Relaxed structures: Pt3PdSi4

Superlattices of Pt3PdSi4 and Pt3PdGe4 were built with (010) interfaces. Each has n planes of Si and then n of Ge, and n was varied. Indices refer to the conventional cell of the ordered crystal (Pm). Each stands free: its atoms and lattice relaxed, so the two kinds of layer share one in-plane lattice. The two pure crystals are given unstrained, in the same structure.

Pt3PdSi2Ge2 (Pm), 1 + 1 superlattice, relaxed in PBEsol:
{"group": "Pm", "cell": {"a": 5.638, "b": 3.627, "c": 6.045, "beta": 90.16}, "sites": [["Ge", "1a", 0.3192, 0, 0.9129], ["Ge", "1a", 0.8188, 0, 0.5873], ["Pd", "1b", 0.9988, 0.5, 0.8162], ["Pt", "1a", 0.4989, 0, 0.3032], ["Pt", "1a", 0.9985, 0, 0.1952], ["Pt", "1b", 0.4981, 0.5, 0.6868], ["Si", "1b", 0.1845, 0.5, 0.4135], ["Si", "1b", 0.6832, 0.5, 0.0849]]}
